Crystal record: Hf3PdNiCuAl3 (P-6)

This crystal was modelled from Zr3PdNiCuAl3 (P-6) by replacing Zr by Hf.

Method
We optimised the atoms and lattice with plane-wave r2SCAN in our DFT code, keeping the symmetry. We then ran the hybrid HISS+SOC (our DFT code) on the result. For comparison we relaxed it with the hybrid HSE06 (our DFT code) and PBEsol (our DFT code).

Computing times, on virtual CPUs of a shared AMD EPYC server
Method | k-points | One run
r2SCAN (our DFT code) | 6×6×9 | 99 s on 1 CPU
r2SCAN (VASP) | 6×6×9 | not given
PBEsol (our DFT code) | 6×6×9 | 60 s on 1 CPU
r2SCAN (our DFT code, second run) | 6×6×9 | 60 s on 1 CPU
HISS+SOC (our DFT code) | 6×6×9 | 13 min on 16 CPUs
HSE06 (our DFT code) | 6×6×9 | 2.9 min on 8 CPUs
One run is the wall time to compute the 9-atom cell from scratch, at fixed geometry with those k-points, plus any analysis of its bands, orbitals and charges, which differs between methods.

The properties listed below are for a state with no moment on Ni. HSE06 tends to make a metal's bands too wide and its moments too large, so a GGA is often nearer to measurement. HISS+SOC tends to make a metal's bands too wide and its moments too large, so a GGA is often nearer to measurement. HISS is a doubly range-separated hybrid on PBE, with exact exchange only at middle range. The density of states is a broadened average over interpolated bands, and can be 20% or more from the value at the Fermi level itself.

Properties
Property | r2SCAN | HSE06 | PBEsol | HISS+SOC
Formation energy (eV/atom) | −0.630 | −0.645 | −0.603 | n/a
Volume per atom (Å³) | 16.27 | 16.40 | 16.05 | n/a
Density of states within 0.4 eV of E_F (states/eV per atom) | 0.51 | 0.41 | 0.56 | 0.39

It has no band gap in r2SCAN. It has none in HISS+SOC or HSE06 either.

Stability
At 0 K, the machine-learned potential PET-OMat-S finds no imaginary vibration in a supercell of 72 atoms.

Structure
The crystal is hexagonal (P-6). Its primitive cell in fractional coordinates:
a, b, c = 6.589, 6.589, 3.895 Å; α, β, γ = 90°, 90°, 120°
Al 0.7609 0.7582 0.5
Al 0.2418 0.0027 0.5
Al 0.9973 0.2391 0.5
Ni 0 0 0
Cu 0.6667 0.3333 0.5
Hf 0.9923 0.5869 0
Hf 0.4131 0.4055 0
Hf 0.5945 0.0077 0
Pd 0.3333 0.6667 0.5